Crystal record: Mg2Ag4Si2Se5S3 (P1)

This crystal was derived from MgCu2SiSe4 (Pmn21) by replacing Cu by Ag, then replacing 37.5% of the Se by S in an ordered pattern.

We optimised the atoms and lattice with plane-wave PBEsol in our DFT code. We then ran the hybrid HSE06 (our DFT code) on the result. For comparison we relaxed it with r2SCAN (our DFT code).

Computing times, on virtual CPUs of a shared AMD EPYC server
Method | k-points | One run
PBEsol (our DFT code) | 4×4×4 | 2.9 min on 1 CPU
r2SCAN (our DFT code) | 4×4×4 | 98 s on 2 CPUs
HSEsol (VASP) | 2×2×2 | not given
HSE06 (our DFT code) | 2×2×2 | 58 s on 2 CPUs
One run is the wall time to compute the 16-atom cell from scratch, at fixed geometry with those k-points, plus any analysis of its bands, orbitals and charges, which differs between methods.

The formation energy's elemental references include the S8 molecule.

The crystal is triclinic (P1). Its primitive cell in extended XYZ format, in Å:
16
Lattice="7.803 0.0018 0.0229 0.0016 7.0637 -0.0262 0.0195 -0.0245 6.6907" pbc="T T T"
Mg 0.07 4.584 3.389
Mg 3.977 2.495 0.183
Si 7.779 2.317 0.123
Si 3.878 4.792 3.438
Ag 1.758 5.651 6.539
Ag 2 1.127 3.323
Ag 6.062 5.853 0.011
Ag 5.771 1.319 3.187
S 7.784 4.292 0.947
S 2.108 5.831 4.101
S 6.039 1.218 0.755
Se 3.872 2.684 4.283
Se 7.798 2.306 4.536
Se 3.897 4.851 1.155
Se 1.82 1.116 0.757
Se 5.746 5.939 4.133

Band gap (eV): PBEsol gives 0.95, HSE06 gives 2.09, r2SCAN gives 1.50
Formation energy (eV/atom): PBEsol gives −0.548, r2SCAN gives −0.681
Volume per atom (Å³): PBEsol gives 23.05, r2SCAN gives 23.69
Bulk modulus (GPa): PBEsol gives 55, r2SCAN gives 53

In PBEsol the gap is direct; the valence edge is mainly Se p and Ag d.

At 0 K, PBEsol finds no imaginary vibration at the zone centre. Its PBEsol energy of mixing from MgAg2SiSe4 and MgAg2SiS4 in the Pmn21 structure is +6 meV/atom.